Crystal record: WMoTeSe3 (Pm)

This crystal was built from WMoSe4 (Amm2) by replacing 25% of the Se by Te in an ordered pattern.

Method
r2SCAN+rVV10: meta-GGA DFT (our DFT code), gave the structure
HSE06: hybrid DFT (VASP), at the r2SCAN+rVV10 geometry
rVV10: plane-wave DFT (our DFT code), relaxed for itself

Computing times, on virtual CPUs of a shared AMD EPYC server
Method | k-points | One run
r2SCAN+rVV10 (our DFT code) | 8×5×2 | 2.1 min on 2 CPUs
rVV10 (our DFT code) | 8×5×2 | 1.7 min on 1 CPU
r2SCAN+SOC (our DFT code) | 8×5×2 | 4.4 min on 4 CPUs
HSE06 (VASP) | 5×3×1 | not given
One run is the wall time to compute the 12-atom cell from scratch, at fixed geometry with those k-points, plus any analysis of its bands, orbitals and charges, which differs between methods.

Spin-orbit coupling is left out of the properties listed below, though the crystal holds Te and W.

Structure
The crystal is monoclinic (Pm). Its primitive cell in extended XYZ format, in Å:
12
Lattice="0 3.3627 0 -0.001 0 -5.8151 -13.5149 0 -0.0026" pbc="T T T"
Te -11.672 0 -1.444
Te -4.944 0 -5.346
Se -11.9 1.681 -4.359
Se -1.65 0 -1.445
Se -1.692 1.681 -4.355
Se -8.422 0 -5.329
Se -8.456 1.681 -2.453
Se -5.159 1.681 -2.433
Mo -6.8 0 -3.379
Mo -6.817 1.681 -0.524
W -0.036 0 -5.297
W -0.032 1.681 -2.44

Stability
At 0 K, r2SCAN+rVV10 finds no imaginary vibration at the zone centre. Its r2SCAN+rVV10 energy of mixing from WMoSe4 and WMoTe4 in the P-6m2 structure is +14 meV/atom.

Properties
Band gap (eV): r2SCAN+rVV10 gives 0.97, HSE06 gives 1.35, rVV10 gives 0.78
Formation energy (eV/atom): r2SCAN+rVV10 gives −0.546, rVV10 gives −0.400
Volume per atom (Å³): r2SCAN+rVV10 gives 22.02, rVV10 gives 22.72
Bulk modulus (GPa): rVV10 gives 47

In r2SCAN+rVV10 the gap is indirect; the valence edge is mainly W d, Mo d and Se p.